Relaxed structures: SrLa2Pd9

Hydrostatic pressure was applied to SrLa2Pd9. The atoms and the lattice relaxed at each pressure.

SrLa2Pd9 (R-3m), relaxed in r2SCAN (VASP):
{"group": "R-3m", "cell": {"a": 5.449, "c": 27.077}, "sites": [["La", "6c", 0, 0, 0.137], ["Pd", "3b", 0, 0, 0.5], ["Pd", "6c", 0, 0, 0.3329], ["Pd", "18h", 0.0025, 0.5012, 0.9156], ["Sr", "3a", 0, 0, 0]]}

SrLa2Pd9 (R-3m), relaxed in PBEsol (VASP):
{"group": "R-3m", "cell": {"a": 5.39, "c": 26.754}, "sites": [["La", "6c", 0, 0, 0.1376], ["Pd", "3b", 0, 0, 0.5], ["Pd", "6c", 0, 0, 0.3329], ["Pd", "18h", 0.0024, 0.5012, 0.9157], ["Sr", "3a", 0, 0, 0]]}

SrLa2Pd9 (R-3m), at 4 GPa, relaxed in r2SCAN (VASP):
{"group": "R-3m", "cell": {"a": 5.393, "c": 26.778}, "sites": [["La", "6c", 0, 0, 0.1375], ["Pd", "3b", 0, 0, 0.5], ["Pd", "6c", 0, 0, 0.333], ["Pd", "18h", 0.0027, 0.5013, 0.9157], ["Sr", "3a", 0, 0, 0]]}

SrLa2Pd9 (R-3m), at 4 GPa, relaxed in PBEsol (VASP):
{"group": "R-3m", "cell": {"a": 5.338, "c": 26.481}, "sites": [["La", "6c", 0, 0, 0.138], ["Pd", "3b", 0, 0, 0.5], ["Pd", "6c", 0, 0, 0.333], ["Pd", "18h", 0.0025, 0.5013, 0.9157], ["Sr", "3a", 0, 0, 0]]}

SrLa2Pd9 (R-3m), at 8 GPa, relaxed in r2SCAN (VASP):
{"group": "R-3m", "cell": {"a": 5.344, "c": 26.527}, "sites": [["La", "6c", 0, 0, 0.1378], ["Pd", "3b", 0, 0, 0.5], ["Pd", "6c", 0, 0, 0.3331], ["Pd", "18h", 0.0028, 0.5014, 0.9157], ["Sr", "3a", 0, 0, 0]]}

SrLa2Pd9 (R-3m), at 8 GPa, relaxed in PBEsol (VASP):
{"group": "R-3m", "cell": {"a": 5.292, "c": 26.249}, "sites": [["La", "6c", 0, 0, 0.1384], ["Pd", "3b", 0, 0, 0.5], ["Pd", "6c", 0, 0, 0.3331], ["Pd", "18h", 0.0026, 0.5013, 0.9157], ["Sr", "3a", 0, 0, 0]]}

SrLa2Pd9 (R-3m), at 12 GPa, relaxed in r2SCAN (VASP):
{"group": "R-3m", "cell": {"a": 5.301, "c": 26.311}, "sites": [["La", "6c", 0, 0, 0.1382], ["Pd", "3b", 0, 0, 0.5], ["Pd", "6c", 0, 0, 0.3331], ["Pd", "18h", 0.0028, 0.5014, 0.9157], ["Sr", "3a", 0, 0, 0]]}

SrLa2Pd9 (R-3m), at 12 GPa, relaxed in PBEsol (VASP):
{"group": "R-3m", "cell": {"a": 5.252, "c": 26.045}, "sites": [["La", "6c", 0, 0, 0.1387], ["Pd", "3b", 0, 0, 0.5], ["Pd", "6c", 0, 0, 0.3331], ["Pd", "18h", 0.0027, 0.5014, 0.9157], ["Sr", "3a", 0, 0, 0]]}
